Relaxed structures: Co2NCl

In Co2NCl, every Cl atom was replaced by F, Br or I. Each began in the structure of Co2NCl, and the atoms and the lattice relaxed within its symmetry.

Co2NBr (P-4m2), held on the lattice of Co2NCl, relaxed in PBEsol (VASP):
{"group": "P-4m2", "cell": {"a": 2.944, "c": 5.614}, "sites": [["Br", "1b", 0.5, 0.5, 0], ["Co", "2g", 0, 0.5, 0.6693], ["N", "1c", 0.5, 0.5, 0.5]]}
